Relaxed structures: PdTaNbS6

Biaxial strain was applied to a sheet of PdTaNbS6 in its plane. Positive strain is tensile. Only the atoms relaxed in the strained cells.

A sheet of PdTaNbS6, relaxed in PBEsol (GPAW):
9
Lattice="9.1371 -0.0077 0 -0.5679 3.1788 0 0 0 16.6274" pbc="T T F"
S 1.42 0.254 6.481
S 4.308 0.77 7.036
S 6.654 2.829 7.026
Ta 2.362 2.062 7.868
Pd 8.562 3.17 8.311
Nb 6.214 1.11 8.756
S 1.915 0.342 9.592
S 4.263 2.402 9.579
S 7.149 2.917 10.142

A sheet of PdTaNbS6, relaxed in PW91 (SIESTA):
9
Lattice="9.3198 -0.002 0 -0.5773 3.2311 0 0 0 16.6274" pbc="T T F"
S 1.465 0.262 6.471
S 4.381 0.783 7.009
S 6.784 2.879 7.024
Ta 2.431 2.101 7.856
Pd 8.735 3.228 8.312
Nb 6.319 1.129 8.767
S 1.963 0.351 9.587
S 4.354 2.445 9.606
S 7.281 2.968 10.16

A sheet of PdTaNbS6, +1% biaxial strain in its plane, relaxed in PBEsol (GPAW):
9
Lattice="9.2296 -0.0075 0 -0.5736 3.2104 0 0 0 16.6274" pbc="T T F"
S 1.448 0.259 6.501
S 4.336 0.775 7.049
S 6.729 2.859 7.031
Ta 2.391 2.084 7.877
Pd 8.649 3.202 8.312
Nb 6.271 1.12 8.747
S 1.928 0.344 9.588
S 4.32 2.428 9.564
S 7.207 2.944 10.122

A sheet of PdTaNbS6, +1% biaxial strain in its plane, relaxed in PW91 (SIESTA):
9
Lattice="9.4128 -0.0025 0 -0.5832 3.2642 0 0 0 16.6274" pbc="T T F"
S 1.493 0.267 6.49
S 4.409 0.788 7.021
S 6.856 2.909 7.03
Ta 2.46 2.124 7.864
Pd 8.823 3.261 8.312
Nb 6.376 1.139 8.76
S 1.98 0.354 9.583
S 4.411 2.472 9.591
S 7.34 2.996 10.14

A sheet of PdTaNbS6, +2% biaxial strain in its plane, relaxed in PBEsol (GPAW):
9
Lattice="9.321 -0.0075 0 -0.5793 3.2422 0 0 0 16.6274" pbc="T T F"
S 1.475 0.263 6.522
S 6.803 2.888 7.035
S 4.363 0.78 7.061
Ta 2.42 2.105 7.885
Pd 8.735 3.233 8.313
Nb 6.328 1.131 8.739
S 1.941 0.347 9.584
S 4.378 2.455 9.551
S 7.265 2.971 10.102

A sheet of PdTaNbS6, +2% biaxial strain in its plane, relaxed in PW91 (SIESTA):
9
Lattice="9.506 -0.0025 0 -0.589 3.2965 0 0 0 16.6274" pbc="T T F"
S 1.52 0.272 6.508
S 4.438 0.793 7.032
S 6.928 2.939 7.035
Ta 2.49 2.146 7.872
Pd 8.911 3.293 8.313
Nb 6.434 1.149 8.753
S 1.997 0.357 9.579
S 4.468 2.499 9.578
S 7.4 3.023 10.121

A sheet of PdTaNbS6, +4% biaxial strain in its plane, relaxed in PBEsol (GPAW):
9
Lattice="9.5037 -0.0077 0 -0.5906 3.3058 0 0 0 16.6274" pbc="T T F"
S 1.529 0.273 6.559
S 6.949 2.947 7.043
S 4.418 0.789 7.085
Ta 2.478 2.148 7.903
Pd 8.907 3.297 8.313
Nb 6.442 1.151 8.722
S 4.492 2.508 9.525
S 1.97 0.352 9.578
S 7.381 3.024 10.064

A sheet of PdTaNbS6, +4% biaxial strain in its plane, relaxed in PW91 (SIESTA):
9
Lattice="9.6924 -0.0025 0 -0.6005 3.3612 0 0 0 16.6274" pbc="T T F"
S 1.576 0.282 6.543
S 7.07 2.997 7.043
S 4.497 0.803 7.055
Ta 2.549 2.19 7.888
Pd 9.086 3.358 8.313
Nb 6.549 1.17 8.737
S 2.032 0.363 9.573
S 4.581 2.553 9.553
S 7.519 3.078 10.085
